Relaxed structures: V3Ge

In V3Ge, every V atom was replaced by Mo or Hf. Each began in the structure of V3Ge, and the atoms and the lattice relaxed within its symmetry.

Hf3Ge (Pm-3n), relaxed in PBEsol (Quantum ESPRESSO):
{"group": "Pm-3n", "cell": {"a": 5.373}, "sites": [["Ge", "2a", 0, 0, 0], ["Hf", "6c", 0, 0.5, 0.25]]}

Mo3Ge (Pm-3n), held on the lattice of V3Ge, relaxed in PBEsol (Quantum ESPRESSO):
{"group": "Pm-3n", "cell": {"a": 4.703}, "sites": [["Ge", "2a", 0, 0, 0], ["Mo", "6c", 0, 0.5, 0.25]]}

Mo3Ge (Pm-3n), held on the lattice of V3Ge, relaxed in PBE (VASP):
{"group": "Pm-3n", "cell": {"a": 4.769}, "sites": [["Ge", "2a", 0, 0, 0], ["Mo", "6c", 0, 0.5, 0.25]]}
